Relaxed structures: BaCu2TiS4

Hydrostatic pressure was applied to BaCu2TiS4. The atoms and the lattice relaxed at each pressure.

BaCu2TiS4 (I222), unstable to distortion according to a learned potential, relaxed in PBEsol (Quantum ESPRESSO):
{"group": "I222", "cell": {"a": 5.889, "b": 7.277, "c": 8.12}, "sites": [["Ba", "2a", 0, 0, 0], ["Cu", "4j", 0, 0.5, 0.1523], ["S", "8k", 0.2089, 0.1816, 0.6704], ["Ti", "2c", 0, 0, 0.5]]}

BaCu2TiS4 (I222), unstable to distortion according to a learned potential, relaxed in r2SCAN (VASP):
{"group": "I222", "cell": {"a": 6.01, "b": 7.457, "c": 8.242}, "sites": [["Ba", "2a", 0, 0, 0], ["Cu", "4j", 0, 0.5, 0.1504], ["S", "8k", 0.2117, 0.1755, 0.667], ["Ti", "2c", 0, 0, 0.5]]}

BaCu2TiS4 (I222), unstable to distortion according to a learned potential, relaxed in N12 (VASP):
{"group": "I222", "cell": {"a": 5.954, "b": 7.363, "c": 8.143}, "sites": [["Ba", "2a", 0, 0, 0], ["Cu", "4j", 0, 0.5, 0.1536], ["S", "8k", 0.2099, 0.1766, 0.6664], ["Ti", "2c", 0, 0, 0.5]]}

BaCu2TiS4 (I222), at 1.5 GPa, relaxed in HSE06 (VASP):
{"group": "I222", "cell": {"a": 6.01, "b": 7.28, "c": 8.084}, "sites": [["Ba", "2a", 0, 0, 0], ["Cu", "4j", 0, 0.5, 0.1598], ["S", "8k", 0.2076, 0.1803, 0.6671], ["Ti", "2c", 0, 0, 0.5]]}

BaCu2TiS4 (I222), at 1.5 GPa, relaxed in PBEsol (Quantum ESPRESSO):
{"group": "I222", "cell": {"a": 5.856, "b": 7.129, "c": 8.024}, "sites": [["Ba", "2a", 0, 0, 0], ["Cu", "4j", 0, 0.5, 0.1548], ["S", "8k", 0.2071, 0.1862, 0.6722], ["Ti", "2c", 0, 0, 0.5]]}

BaCu2TiS4 (I222), at 1.5 GPa, relaxed in r2SCAN (VASP):
{"group": "I222", "cell": {"a": 5.975, "b": 7.299, "c": 8.13}, "sites": [["Ba", "2a", 0, 0, 0], ["Cu", "4j", 0, 0.5, 0.1532], ["S", "8k", 0.2103, 0.1799, 0.6688], ["Ti", "2c", 0, 0, 0.5]]}

BaCu2TiS4 (I222), at 1.5 GPa, relaxed in N12 (VASP):
{"group": "I222", "cell": {"a": 5.919, "b": 7.198, "c": 8.031}, "sites": [["Ba", "2a", 0, 0, 0], ["Cu", "4j", 0, 0.5, 0.1563], ["S", "8k", 0.2085, 0.1815, 0.6683], ["Ti", "2c", 0, 0, 0.5]]}

BaCu2TiS4 (I222), at 3 GPa, relaxed in HSE06 (VASP):
{"group": "I222", "cell": {"a": 5.98, "b": 7.146, "c": 7.995}, "sites": [["Ba", "2a", 0, 0, 0], ["Cu", "4j", 0, 0.5, 0.1623], ["S", "8k", 0.2063, 0.1843, 0.6686], ["Ti", "2c", 0, 0, 0.5]]}

BaCu2TiS4 (I222), at 3 GPa, relaxed in PBEsol (Quantum ESPRESSO):
{"group": "I222", "cell": {"a": 5.827, "b": 7.009, "c": 7.942}, "sites": [["Ba", "2a", 0, 0, 0], ["Cu", "4j", 0, 0.5, 0.1571], ["S", "8k", 0.2054, 0.19, 0.6737], ["Ti", "2c", 0, 0, 0.5]]}

BaCu2TiS4 (I222), at 3 GPa, relaxed in N12 (VASP):
{"group": "I222", "cell": {"a": 5.89, "b": 7.068, "c": 7.939}, "sites": [["Ba", "2a", 0, 0, 0], ["Cu", "4j", 0, 0.5, 0.1586], ["S", "8k", 0.2071, 0.1854, 0.6698], ["Ti", "2c", 0, 0, 0.5]]}

BaCu2TiS4 (I222), at 4.5 GPa, relaxed in HSE06 (VASP):
{"group": "I222", "cell": {"a": 5.953, "b": 7.034, "c": 7.917}, "sites": [["Ba", "2a", 0, 0, 0], ["Cu", "4j", 0, 0.5, 0.1645], ["S", "8k", 0.205, 0.1878, 0.6698], ["Ti", "2c", 0, 0, 0.5]]}

BaCu2TiS4 (I222), at 4.5 GPa, relaxed in PBEsol (Quantum ESPRESSO):
{"group": "I222", "cell": {"a": 5.802, "b": 6.902, "c": 7.874}, "sites": [["Ba", "2a", 0, 0, 0], ["Cu", "4j", 0, 0.5, 0.1592], ["S", "8k", 0.2036, 0.1936, 0.675], ["Ti", "2c", 0, 0, 0.5]]}

BaCu2TiS4 (I222), at 4.5 GPa, relaxed in r2SCAN (VASP):
{"group": "I222", "cell": {"a": 5.921, "b": 7.056, "c": 7.961}, "sites": [["Ba", "2a", 0, 0, 0], ["Cu", "4j", 0, 0.5, 0.1579], ["S", "8k", 0.2076, 0.1873, 0.6716], ["Ti", "2c", 0, 0, 0.5]]}

BaCu2TiS4 (I222), at 4.5 GPa, relaxed in N12 (VASP):
{"group": "I222", "cell": {"a": 5.864, "b": 6.95, "c": 7.861}, "sites": [["Ba", "2a", 0, 0, 0], ["Cu", "4j", 0, 0.5, 0.1608], ["S", "8k", 0.2055, 0.1892, 0.6713], ["Ti", "2c", 0, 0, 0.5]]}
